Relaxed structures: Al8PAs7

One point defect at a time was put into Al8PAs7: Al vacancy (site 2 of 4); As-on-Al antisite (site 4 of 4); P interstitial. The perfect cell has 64 atoms. Its lattice was held, and the atoms relaxed.

A neutral Al vacancy (site 2 of 4) in Al8PAs7 (R3), 64-atom cell, relaxed in r2SCAN:
{"group": "R3", "cell": {"a": 19.629, "c": 12.009}, "sites": [["Al", "3a", 0, 0, 0.8371], ["Al", "9b", 0.0002, 0.5002, 0.1583], ["Al", "9b", 0.0229, 0.134, 0.3759], ["Al", "9b", 0.023, 0.6349, 0.3886], ["Al", "9b", 0.0314, 0.2196, 0.7185], ["Al", "9b", 0.0532, 0.8538, 0.9566], ["Al", "9b", 0.055, 0.3532, 0.9485], ["Al", "9b", 0.1325, 0.1111, 0.6152], ["Al", "9b", 0.1428, 0.7018, 0.9484], ["Al", "9b", 0.1677, 0.3354, 0.1727], ["Al", "9b", 0.1922, 0.0523, 0.0545], ["As", "3a", 0, 0, 0.3142], ["As", "9b", 0.0085, 0.6299, 0.8822], ["As", "9b", 0.0139, 0.1311, 0.8808], ["As", "9b", 0.0361, 0.2168, 0.2123], ["As", "9b", 0.0457, 0.845, 0.4524], ["As", "9b", 0.0471, 0.3448, 0.4523], ["As", "9b", 0.1307, 0.1211, 0.1303], ["As", "9b", 0.1569, 0.7023, 0.4553], ["As", "9b", 0.1671, 0.3351, 0.6927], ["As", "9b", 0.1795, 0.4673, 0.21], ["P", "3a", 0, 0, 0.6394], ["P", "9b", 0.0014, 0.5008, 0.6452]]}

A neutral Al vacancy (site 2 of 4) in Al8PAs7 (R3), 64-atom cell, relaxed in PBEsol:
{"group": "R3", "cell": {"a": 19.542, "c": 11.948}, "sites": [["Al", "3a", 0, 0, 0.1654], ["Al", "9b", 0.0026, 0.501, 0.1604], ["Al", "9b", 0.0186, 0.3885, 0.3844], ["Al", "9b", 0.0208, 0.8886, 0.3841], ["Al", "9b", 0.0356, 0.8105, 0.7199], ["Al", "9b", 0.0521, 0.191, 0.9455], ["Al", "9b", 0.0546, 0.6983, 0.9444], ["Al", "9b", 0.1332, 0.0227, 0.6242], ["Al", "9b", 0.145, 0.4464, 0.9486], ["Al", "9b", 0.1666, 0.8328, 0.1756], ["Al", "9b", 0.1871, 0.7189, 0.7076], ["As", "3a", 0, 0, 0.6913], ["As", "9b", 0.0029, 0.5011, 0.6387], ["As", "9b", 0.0072, 0.8822, 0.8667], ["As", "9b", 0.0099, 0.3795, 0.8804], ["As", "9b", 0.0361, 0.8251, 0.2097], ["As", "9b", 0.0446, 0.1993, 0.4574], ["As", "9b", 0.0451, 0.7044, 0.4516], ["As", "9b", 0.1307, 0.0134, 0.1207], ["As", "9b", 0.153, 0.4498, 0.4547], ["As", "9b", 0.1768, 0.7112, 0.214], ["P", "3a", 0, 0, 0.3648], ["P", "9b", 0.167, 0.8316, 0.6898]]}

A neutral As-on-Al antisite (site 4 of 4) in Al8PAs7 (R3), 64-atom cell, relaxed in r2SCAN:
{"group": "R3", "cell": {"a": 19.629, "c": 12.009}, "sites": [["Al", "3a", 0, 0, 0.1583], ["Al", "9b", 0.0004, 0.4995, 0.1565], ["Al", "9b", 0.0224, 0.6365, 0.3848], ["Al", "9b", 0.0226, 0.1364, 0.3844], ["Al", "9b", 0.0312, 0.2249, 0.7128], ["Al", "9b", 0.0565, 0.8545, 0.9479], ["Al", "9b", 0.0573, 0.3544, 0.9459], ["Al", "9b", 0.1323, 0.1114, 0.6204], ["Al", "9b", 0.1463, 0.7, 0.9481], ["Al", "9b", 0.1669, 0.334, 0.1714], ["Al", "9b", 0.1876, 0.4687, 0.7167], ["As", "3a", 0, 0, 0.3621], ["As", "3a", 0, 0, 0.8647], ["As", "9b", 0.0129, 0.6311, 0.8803], ["As", "9b", 0.0137, 0.1411, 0.8757], ["As", "9b", 0.0358, 0.2144, 0.2125], ["As", "9b", 0.0434, 0.3411, 0.4512], ["As", "9b", 0.0463, 0.8452, 0.4549], ["As", "9b", 0.1309, 0.1189, 0.1174], ["As", "9b", 0.1549, 0.7022, 0.4544], ["As", "9b", 0.1665, 0.8322, 0.6901], ["As", "9b", 0.1807, 0.4657, 0.2131], ["P", "3a", 0, 0, 0.6676], ["P", "9b", 0.1662, 0.8315, 0.9772]]}

A neutral As-on-Al antisite (site 4 of 4) in Al8PAs7 (R3), 64-atom cell, relaxed in PBEsol:
{"group": "R3", "cell": {"a": 19.542, "c": 11.948}, "sites": [["Al", "3a", 0, 0, 0.8399], ["Al", "9b", 0.0009, 0.5003, 0.1619], ["Al", "9b", 0.0199, 0.8889, 0.3792], ["Al", "9b", 0.02, 0.3906, 0.3876], ["Al", "9b", 0.0337, 0.8135, 0.7182], ["Al", "9b", 0.0517, 0.1977, 0.9508], ["Al", "9b", 0.0524, 0.6967, 0.9487], ["Al", "9b", 0.1367, 0.0227, 0.6166], ["Al", "9b", 0.1391, 0.4414, 0.9553], ["Al", "9b", 0.1662, 0.3338, 0.1774], ["Al", "9b", 0.1875, 0.7229, 0.7184], ["As", "3a", 0, 0, 0.1318], ["As", "3a", 0, 0, 0.6332], ["As", "9b", 0.0012, 0.5014, 0.6414], ["As", "9b", 0.006, 0.3759, 0.8814], ["As", "9b", 0.0109, 0.8807, 0.8816], ["As", "9b", 0.0362, 0.8229, 0.2116], ["As", "9b", 0.0482, 0.2011, 0.4548], ["As", "9b", 0.0483, 0.7028, 0.4535], ["As", "9b", 0.1399, 0.0127, 0.126], ["As", "9b", 0.1551, 0.4522, 0.4551], ["As", "9b", 0.1772, 0.7121, 0.2108], ["P", "3a", 0, 0, 0.3307], ["P", "9b", 0.0011, 0.502, 0.3579]]}

A neutral P interstitial in Al8PAs7 (R3), 64-atom cell, spin-polarized, relaxed in r2SCAN:
65
Lattice="0 0 -12.0087 0 11.3326 4.0029 9.8143 5.6663 -4.0029" pbc="T T T"
Al 8.478 9.568 -12.857
Al 8.949 13.598 -12.667
Al 4.018 5.072 -12.648
P 4.894 2.833 -12.288
Al 7.313 6.072 -11.469
P 5.862 8.188 -11.372
As 7.977 8.412 -10.716
As 3.293 6.318 -10.555
As 8.447 14.914 -10.6
Al 4.879 2.859 -9.962
Al 4.193 8.507 -9.887
Al 9.812 11.306 -9.939
As 6.309 4.903 -9.497
As 7.349 11.51 -9.476
As 2.412 2.999 -9.448
Al 7.286 13.79 -8.661
Al 2.36 5.238 -8.574
Al 3.357 12.326 -8.604
Al 9.063 7.902 -8.489
P 0.051 5.737 -8.267
As 9.809 16.946 -7.704
As 4.873 8.5 -7.597
Al 1.543 1.873 -7.393
Al 5.796 6.184 -7.425
Al 6.431 10.44 -7.429
Al 2.411 8.868 -7.303
As 3.858 5.06 -6.557
As 8.367 9.303 -6.559
As 2.459 11.143 -6.56
As 8.734 13.566 -6.593
Al 0.001 11.306 -6.109
Al 9.801 11.334 -6.139
As 7.369 5.885 -5.491
As 5.905 11.951 -5.494
As 1.111 3.43 -5.449
As 1.416 7.641 -5.401
Al 8.29 15.136 -4.668
Al 3.445 6.62 -4.591
Al 7.252 8.127 -4.619
Al 4.03 10.714 -4.608
P 4.912 8.5 -4.116
As 9.744 11.329 -3.739
Al 6.495 4.654 -3.495
Al 7.337 11.795 -3.474
Al 2.512 3.217 -3.384
Al 0.929 8.987 -3.354
As 2.464 5.474 -2.57
As 8.748 7.861 -2.626
As 3.52 12.104 -2.581
As 7.394 14.03 -2.606
Al 4.915 14.149 -2.137
Al 5.074 8.476 -1.714
As 5.97 6.118 -1.583
As 1.386 2.069 -1.461
As 6.404 10.601 -1.536
As 2.506 8.689 -1.407
Al 2.389 10.973 -0.641
P 0.017 11.312 -0.268
As 4.93 14.093 0.265
Al 0.875 3.372 0.594
Al 1.462 7.581 0.582
Al 5.817 11.781 0.574
As 3.763 10.849 1.443
Al 0.021 11.344 2.066
As 1.078 9.112 2.557

A neutral P interstitial in Al8PAs7 (R3), 64-atom cell, spin-polarized, relaxed in PBEsol:
65
Lattice="0 0 -11.9479 0 11.2824 3.9826 9.7708 5.6412 -3.9826" pbc="T T T"
Al 8.467 9.554 -12.815
Al 4.001 5.045 -12.588
Al 8.912 13.542 -12.607
P 4.861 2.818 -12.244
As 9.702 5.633 -11.602
Al 7.204 6.042 -11.417
P 5.909 8.08 -11.317
As 7.983 8.547 -10.604
As 3.295 6.28 -10.511
As 8.427 14.832 -10.535
Al 9.756 16.898 -10.048
Al 4.837 2.842 -9.907
Al 4.22 8.446 -9.829
As 2.384 2.964 -9.404
As 6.26 4.861 -9.448
As 7.329 11.435 -9.443
Al 3.342 12.263 -8.555
Al 7.235 13.744 -8.616
Al 2.362 5.219 -8.526
Al 9.044 7.845 -8.436
P 0.072 5.738 -8.236
As 4.85 8.456 -7.505
Al 5.777 6.151 -7.394
Al 6.398 10.393 -7.4
Al 1.509 1.879 -7.343
Al 2.388 8.821 -7.272
As 8.67 13.487 -6.556
As 3.827 5.03 -6.505
As 8.342 9.251 -6.517
As 2.434 11.109 -6.515
Al 9.76 11.277 -6.112
Al 0.009 5.62 -5.898
As 7.351 5.855 -5.484
As 5.872 11.903 -5.486
As 1.141 3.437 -5.416
As 1.393 7.629 -5.362
Al 3.437 6.595 -4.562
Al 7.207 8.105 -4.596
Al 3.995 10.649 -4.591
Al 8.262 15.055 -4.643
P 4.884 8.463 -4.098
As 9.692 11.284 -3.691
Al 6.47 4.607 -3.526
Al 7.291 11.755 -3.476
Al 2.517 3.202 -3.359
Al 0.908 8.979 -3.325
As 8.677 7.809 -2.604
As 3.507 12.036 -2.572
As 7.358 13.996 -2.579
As 2.454 5.475 -2.546
Al 4.885 14.076 -2.135
Al 5.061 8.425 -1.698
As 5.951 6.077 -1.637
As 6.361 10.551 -1.556
As 1.362 2.071 -1.464
As 2.507 8.63 -1.417
Al 2.392 10.922 -0.631
P 0.03 11.241 -0.29
As 4.915 14.002 0.282
Al 0.864 3.362 0.591
Al 1.449 7.56 0.57
Al 5.808 11.708 0.553
As 3.754 10.775 1.448
Al 0.032 11.292 2.054
As 1.097 9.086 2.532
